Crystal record: Pt6AlGa (R-3m)

Pt6AlGa was built from Pt3Al (Pm-3m) by making a 2 + 2 superlattice of Al and Ga (111) planes.

We optimised the atoms and lattice with plane-wave r2SCAN in VASP, keeping the symmetry. For comparison we relaxed it with the machine-learned potential PET-MAD-S 1.6.

Computing times, on virtual CPUs of a shared AMD EPYC server
Method | k-points | One run
r2SCAN (VASP) | 7×7×7 | 3.1 min on 12 CPUs
PET-MAD-S 1.6 | n/a | under 1 s on 1 CPU
One run is the wall time to compute the 16-atom cell from scratch, at fixed geometry with those k-points, plus any analysis of its bands, orbitals and charges, which differs between methods.

A machine-learned potential finds that this structure, once disturbed, distorts and gains at least 6 meV per atom. The density of states is a broadened average over interpolated bands, and can be 20% or more from the value at the Fermi level itself. The k-mesh alone can make changes of about 3% in the density of states, so its trend here is hardly resolved.

Trigonal, R-3m (No. 166, hexagonal axes), with a = 5.518 Å, c = 27.022 Å
Ga 6c (0, 0, 0.1253)
Al 6c (0, 0, 0.3749)
Pt 18h (0.0015, 0.5007, 0.1244), 18h (0.3346, 0.1673, 0.0411)

Method | Formation energy (eV/atom) | Volume per atom (Å³) | Density of states within 0.4 eV of E_F (states/eV per atom)
r2SCAN | −0.595 | 14.84 | 0.58
PET-MAD-S 1.6 | −0.596 | 14.86 | n/a

It has no band gap in r2SCAN, and the states at the Fermi level are mainly Pt d.

At 0 K, PET-MAD-S 1.6 finds it unstable, with imaginary vibration at the zone centre (down to 39i cm⁻¹).